Relaxed structures: HfPtS2Te2

A uniaxial stress strained a sheet of HfPtS2Te2 along a shortest lattice vector. Positive strain is tensile. The atoms and the rest of the lattice relaxed, so that the only stress is the imposed one.

A sheet of HfPtS2Te2, unstable to distortion according to a learned potential, relaxed in PBE:
6
Lattice="0 -6.2696 0 3.7242 0 0 0 0 16.8857" pbc="T T F"
Te 0 -2.015 6.551
S 1.862 -5.333 7.162
Hf 1.862 -3.135 8.443
Pt 0 0 8.443
S 1.862 -0.937 9.724
Te 0 -4.254 10.334

A sheet of HfPtS2Te2, -0.75% uniaxial strain along a shortest lattice vector, relaxed in PBE:
6
Lattice="0 -6.2777 0 3.6963 0 0 0 0 16.8857" pbc="T T F"
Te 0 -2.012 6.546
S 1.848 -5.336 7.156
Hf 1.848 -3.139 8.443
Pt 0 0 8.443
S 1.848 -0.942 9.73
Te 0 -4.266 10.34

A sheet of HfPtS2Te2, +0.75% uniaxial strain along a shortest lattice vector, relaxed in PBE:
6
Lattice="0 -6.2619 0 3.7522 0 0 0 0 16.8857" pbc="T T F"
Te 0 -2.019 6.557
S 1.876 -5.33 7.168
Hf 1.876 -3.131 8.443
Pt 0 0 8.443
S 1.876 -0.932 9.718
Te 0 -4.243 10.328

A sheet of HfPtS2Te2, +1.5% uniaxial strain along a shortest lattice vector, relaxed in PBE:
6
Lattice="0 -6.2535 0 3.7801 0 0 0 0 16.8857" pbc="T T F"
Te 0 -2.022 6.563
S 1.89 -5.327 7.173
Hf 1.89 -3.127 8.443
Pt 0 0 8.443
S 1.89 -0.926 9.712
Te 0 -4.232 10.323

A sheet of HfPtS2Te2, +1.5% uniaxial strain along a shortest lattice vector, other dimensions held, relaxed in PBE:
6
Lattice="0 -6.2697 0 3.7801 0 0 0 0 16.8857" pbc="T T F"
Te 0 -2.024 6.565
S 1.89 -5.339 7.177
Hf 1.89 -3.135 8.443
Pt 0 0 8.443
S 1.89 -0.931 9.709
Te 0 -4.245 10.32
